Relaxed structures: Ga3AlAs3Sb

Films of Ga3AlAs3Sb with (010) faces were cut to different thicknesses. Each has the bulk's composition, and bare surfaces. Indices refer to the conventional cell of the ordered crystal (Cm). The in-plane lattice was held at the bulk's, and all atoms relaxed.

Ga3AlAs3Sb (Cm), relaxed in PBEsol (GPAW):
{"group": "Cm", "cell": {"a": 13.596, "b": 4.1, "c": 7.1, "beta": 100.03}, "sites": [["Al", "2a", 0.2392, 0, 0.746], ["As", "2a", 0.1861, 0.5, 0.5566], ["As", "2a", 0.1897, 0, 0.0672], ["As", "2a", 0.4381, 0.5, 0.3136], ["Ga", "2a", 0.0019, 0.5, 0.4882], ["Ga", "2a", 0.0056, 0, 0.0161], ["Ga", "2a", 0.2528, 0.5, 0.2496], ["Sb", "2a", 0.4366, 0, 0.8126]]}

The (010) surface of Ga3AlAs3Sb (Cm), 4.1 Å film, relaxed in PBEsol (GPAW):
16
Lattice="7.0998 -0.001 0 -2.3652 13.3894 0 0 0 15.0448" pbc="T T F"
Sb 3.366 12.409 5.99
As 3.335 2.432 6.296
As 1.004 5.746 6.345
As -1.347 9.018 6.313
Ga 3.675 0.172 7.168
Al 3.751 10.088 7.223
Ga 1.37 3.512 7.3
Ga -0.948 6.83 7.349
Ga 0.234 0.136 7.696
Ga 0.187 10.207 7.745
Al 4.933 3.393 7.821
Ga 2.492 6.867 7.877
As -0.165 2.323 8.732
As 2.152 9.127 8.749
As -0.178 12.441 8.7
Sb 4.549 5.715 9.054

The (010) surface of Ga3AlAs3Sb (Cm), 6.1 Å film, relaxed in PBEsol (GPAW):
24
Lattice="7.0998 -0.001 0 -2.3652 13.3894 0 0 0 17.0895" pbc="T T F"
Sb 3.586 12.591 6.116
As 3.462 2.507 6.305
As 1.245 5.867 6.28
As -1.079 9.249 6.303
Ga 3.624 0.143 6.89
Ga 1.314 3.503 6.95
Ga -0.898 6.876 6.854
Al 3.799 10.074 6.921
As -0.229 2.385 8.545
Al 4.438 3.034 8.545
Sb 4.568 5.702 8.545
Ga 2.068 6.575 8.545
As 2.214 9.087 8.545
Ga -0.175 9.921 8.545
As -0.19 12.428 8.545
Ga 4.551 13.258 8.545
Ga 1.314 3.503 10.14
Ga 3.624 0.143 10.2
Ga -0.898 6.876 10.235
Al 3.799 10.074 10.169
As 3.462 2.507 10.784
As 1.245 5.867 10.809
As -1.079 9.249 10.786
Sb 3.586 12.591 10.974

The (010) surface of Ga3AlAs3Sb (Cm), 8.2 Å film, relaxed in PBEsol (GPAW):
32
Lattice="7.0998 -0.001 0 -2.3652 13.3894 0 0 0 19.1343" pbc="T T F"
Sb 3.573 12.566 6.023
As 1.238 5.879 6.239
As 3.496 2.502 6.309
As -1.112 9.253 6.316
Ga 3.71 0.167 7.005
Ga 1.401 3.562 7.046
Ga -0.86 6.902 6.951
Al 3.819 10.127 7.044
Ga 4.681 13.346 8.317
Al 4.584 3.109 8.437
Ga 2.143 6.639 8.418
Ga -0.127 9.975 8.473
As -0.118 2.432 8.588
Sb 4.62 5.759 8.628
As 2.222 9.114 8.603
As -0.124 12.471 8.625
As 3.405 2.419 10.531
As 1.059 5.776 10.509
As -1.301 9.126 10.547
Sb 3.437 12.453 10.507
Ga 1.055 3.281 10.662
Al 3.402 9.804 10.697
Ga 0.96 13.333 10.716
Ga 5.863 6.651 10.817
Al 5.001 3.432 12.09
Ga 2.527 6.862 12.13
Ga 0.218 10.257 12.088
Ga 0.323 0.207 12.183
As 0.07 2.558 12.818
As 2.313 9.196 12.825
As 0.055 12.574 12.895
Sb 4.755 5.871 13.111

The (010) surface of Ga3AlAs3Sb (Cm), 10.2 Å film, relaxed in PBEsol (GPAW):
40
Lattice="7.0998 -0.001 0 -2.3652 13.3894 0 0 0 21.179" pbc="T T F"
Sb 3.606 12.595 6.053
As 3.517 2.533 6.339
As 1.295 5.904 6.281
As -1.065 9.293 6.328
Ga -0.821 6.933 6.89
Ga 3.723 0.189 6.972
Ga 1.411 3.578 7.048
Al 3.85 10.139 7.022
Ga 4.675 13.345 8.379
Al 4.578 3.116 8.494
Sb 4.64 5.76 8.502
Ga 2.173 6.639 8.488
Ga -0.096 9.993 8.505
As -0.129 2.434 8.563
As 2.247 9.118 8.566
As -0.12 12.477 8.56
As 3.412 2.442 10.59
Ga 1.055 3.29 10.59
As 1.122 5.797 10.59
Ga -1.163 6.703 10.59
As -1.211 9.178 10.59
Al 3.482 9.84 10.59
Sb 3.478 12.501 10.59
Ga 0.981 13.358 10.59
As -0.129 2.434 12.616
As 2.247 9.118 12.613
As -0.12 12.477 12.619
Al 4.578 3.116 12.685
Sb 4.64 5.76 12.677
Ga 2.173 6.639 12.691
Ga -0.096 9.993 12.674
Ga 4.675 13.345 12.8
Ga 1.411 3.578 14.131
Ga 3.723 0.189 14.207
Al 3.85 10.139 14.157
Ga -0.821 6.933 14.289
As 3.517 2.533 14.84
As 1.295 5.904 14.898
As -1.065 9.293 14.851
Sb 3.606 12.595 15.126
